CdMgZn2Te4 (Pmm2)

This crystal was derived from CdHgZn2Te4 (Pmm2; itself made from HgZnTe2 by substitution) by replacing Hg by Mg.

Structure relaxed by PBE in the program GPAW. Also run on that structure: the hybrid HSE06 (VASP) and GLLB-SC (GPAW). Relaxed separately: the machine-learned potential PET-MAD-S 1.6.

Computing times, on virtual CPUs of a shared server
Method | k-points | One run
PBE (GPAW) | 6×3×4 | 4 min on 2 CPUs
GLLB-SC (GPAW) | 6×3×4 | 87 s on 2 CPUs
HSE06 (VASP) | 3×2×2 | not given
PET-MAD-S 1.6 | n/a | under 1 s on 1 CPU
One run is the wall time to compute the 8-atom cell from scratch, at fixed geometry with those k-points, plus any analysis of its bands, orbitals and charges, which differs between methods.

Spin-orbit coupling is left out of the properties listed below, though the crystal holds Te.

The crystal is orthorhombic (Pmm2). Its primitive cell in POSCAR format:
CdMgZn2Te4
1.0
4.4832 0 0
0 8.9555 0
0 0 6.404
Zn Cd Te Mg
2 1 4 1
Direct
0.5 0.249 0.4999
0.5 0.751 0.4999
0 0.5 0.0012
0.5 0 0.7365
0 0.2468 0.2671
0.5 0.5 0.7298
0 0.7532 0.2671
0 0 0.9984

Mg has 4 Te at 2.80 Å; Zn has 4 Te at 2.69 to 2.70 Å; Cd has 4 Te at 2.84 Å.

At 0 K, PET-MAD-S 1.6 finds no imaginary vibration in a supercell of 32 atoms.

Band gap (eV): PBE gives 1.13, HSE06 gives 1.98, GLLB-SC gives 1.98
Formation energy (eV/atom): PBE gives −0.555, PET-MAD-S 1.6 gives −0.703
Volume per atom (Å³): PBE gives 32.14, PET-MAD-S 1.6 gives 31.34
Bulk modulus (GPa): PET-MAD-S 1.6 gives 42
Harmonic-mean electron mass (m_e): PBE gives 0.099, GLLB-SC gives 0.125
Harmonic-mean hole mass (m_e): PBE gives 0.23, GLLB-SC gives 0.28

In PBE the gap is direct; the valence edge is mainly Te p; the conduction edge is mainly Zn s and Te s.